Crystal record: VSnNbS6 (R3)

VSnNbS6 was built from VHfNbS6 (R3; itself made from HfS2 by substitution) by replacing Hf by Sn.

VASP relaxed the cell in rev-vdW-DF2, with PBE PAW potentials (S, V_sv, Nb_sv, Sn_d), a 500 eV cutoff, Gaussian smearing of 0.1 eV. That geometry also served for r2SCAN+D3(BJ) (GPAW), TASK (VASP) and LDA (GPAW).

Computing times, on virtual CPUs of a shared Intel Xeon server
Method | k-points | One run
rev-vdW-DF2 (VASP) | 7×7×7 | not given
LDA (GPAW) | 7×7×7 | 5.9 min on 6 CPUs
r2SCAN+D3(BJ) (GPAW) | 7×7×7 | 10 min on 8 CPUs
TASK (VASP) | 7×7×7 | not given
HSE06+D3(BJ) (VASP) | 4×4×4 | not given
PBEsol+DMFT (w2dynamics) | 8×8×8 | not given
One run is the wall time to compute the 9-atom cell from scratch, at fixed geometry with those k-points, plus any analysis of its bands, orbitals and charges, which differs between methods. DMFT's k-points and times are for primitive cells, which can have fewer atoms, and one run covers its bands and all the iterations of its loop.

The formation energy's elemental references include the S8 molecule. TASK is a meta-GGA for band gaps, whose exchange depends strongly on the kinetic energy density, with LDA correlation. The density of states is a broadened average over interpolated bands, and can be 20% or more from the value at the Fermi level itself. The spins were started parallel, and another order may lie lower. The k-mesh alone can make changes of about 3% in the density of states, so its trend here is hardly resolved.

data_VSnNbS6
_symmetry_space_group_name_H-M 'R3'
_symmetry_Int_Tables_number 146
_cell_length_a 6.183
_cell_length_b 6.183
_cell_length_c 16.795
_cell_angle_alpha 90
_cell_angle_beta 90
_cell_angle_gamma 120
loop_
_atom_site_label
_atom_site_fract_x
_atom_site_fract_y
_atom_site_fract_z
S1 0.3489 0.0269 0.2493
S2 0.2982 0.3304 0.0838
V1 0 0 0.0098
Nb1 0 0 0.3178
Sn1 0 0 0.6733

Formation energy (eV/atom): rev-vdW-DF2 gives −0.810
Spin moment per atom (μB): rev-vdW-DF2 gives 0.08, r2SCAN+D3(BJ) gives 0.14, TASK gives 0.17, LDA gives 0.00
Volume per atom (Å³): rev-vdW-DF2 gives 20.60
Density of states at E_F (states/eV per atom): rev-vdW-DF2 gives 0.53, r2SCAN+D3(BJ) gives 0.49, TASK gives 0.53

It has no band gap in rev-vdW-DF2, and the states at the Fermi level are mainly V d. Dynamical mean-field theory (PBEsol+DMFT in w2dynamics; U = 3 eV and J = 0.48 eV on Nb d; U = 4.9 eV and J = 0.64 eV on V d; a static U of 3 eV on S p) describes the paramagnet at 600 K. Such results depend on U and J, and some true Mott insulators stay metals. The paramagnet is a semimetal, or has a gap too narrow to survive at this temperature. It has unscreened d moments of up to 1.0 μB.